Relaxed structures: Bi2O2Te

The amount of P in Bi2O2Te was varied, by putting it in place of one O atom in cells of 45, 25 and 10 atoms. In each cell the atoms and the lattice relaxed.

P substituting for O in Bi2O2Te (I4/mmm), 5.56% P, relaxed in PBEsol:
45
Lattice="-5.9972 -6.005 -6.3984 5.9972 6.005 -6.3984 5.9977 -6.0055 -6.3984" pbc="T T T"
O 4.048 -5.94 -16.008
O 6 -4.004 -16.003
Bi 2.007 -6.002 -14.781
Bi 5.998 -5.991 -14.791
Bi 2.029 -2 -14.785
Bi 6.002 -2.017 -14.791
Te 4.023 -7.97 -12.764
Te 7.978 -0.039 -12.764
Te 3.994 -3.967 -12.729
Bi 5.856 -1.821 -11.001
Bi 1.987 -10.011 -10.821
Bi 2.006 -6.032 -10.826
Bi 1.997 -1.999 -10.83
Bi 9.995 -1.977 -10.826
O 3.913 -1.838 -9.683
O -1.929 -8.054 -9.606
O 1.955 -8.074 -9.61
O 0.024 -6.028 -9.565
O -1.95 -4.021 -9.641
O 1.955 -3.987 -9.641
P 6 -4.004 -9.617
O -0.019 -1.98 -9.565
O 1.934 0.046 -9.606
O 6.017 0.047 -9.575
O 3.977 1.979 -9.646
O 8.022 2.022 -9.646
O 3.838 -6.095 -9.53
O 8.162 -1.914 -9.53
Bi 0.003 -4.004 -8.404
Bi 3.974 -0.003 -8.387
Bi 3.996 3.998 -8.383
Bi 3.828 -4.148 -8.216
Bi -3.823 -3.86 -8.216
Te 5.963 -6.011 -6.486
Te 6.037 -1.998 -6.486
Te -2.038 -5.98 -6.449
Te 2.043 -2.028 -6.449
Te 6 2.001 -6.409
Te 2.009 1.964 -6.331
Bi 0.147 -0.182 -4.603
Bi 0.003 -4.004 -4.411
Bi 4.016 -4.002 -4.423
Bi 4.005 -0.005 -4.431
O 2.09 -0.166 -3.285
O -0.014 -2.05 -3.176

P substituting for O in Bi2O2Te (I4/mmm), 10% P, relaxed in PBEsol:
25
Lattice="-4.0311 -8.0604 0 8.0618 -4.03 0 6.0465 2.0152 6.43" pbc="T T T"
Te 3.959 -4.089 0.133
Te 0.072 -3.971 0.133
Bi 2.17 -6.22 1.822
Bi 1.861 -1.84 1.822
Bi 6.073 -10.071 2.038
Bi 6.046 -6.045 1.989
Bi 6.019 -2.019 2.038
O 2.055 -8.06 3.24
O 6.046 -8.1 3.19
O 4.117 -6.181 3.157
O 7.976 -5.909 3.157
P 2.015 -4.03 3.217
O 6.046 -3.99 3.19
O 10.038 -4.03 3.24
O 8.062 -2.015 3.214
O -0.136 -6.132 3.273
O 4.167 -1.929 3.273
Bi 4.027 -8.033 4.392
Bi 8.066 -4.058 4.392
Bi 4.031 0 4.441
Bi 7.885 -8.215 4.609
Bi 4.208 -3.875 4.609
Te 10.134 -6.114 6.297
Te 1.958 -5.976 6.297
Te 6.046 -6.045 6.427

P substituting for O in Bi2O2Te (I4/mmm), 25% P, relaxed in PBEsol:
10
Lattice="-4.1384 -4.1384 0 -4.0961 4.0961 0 2.048 -2.048 -6.3984" pbc="T T T"
Bi -0.02 -0.164 -4.517
Bi -4.097 0.143 -4.517
O -2.08 -4.128 -3.199
P -4.128 -2.08 -3.199
O -0.011 -2.059 -3.199
O -2.059 -0.011 -3.199
Bi -1.905 -2.049 -1.882
Bi -2.212 2.028 -1.882
Te -4.044 -4.044 0
Te -4.212 -0.116 0
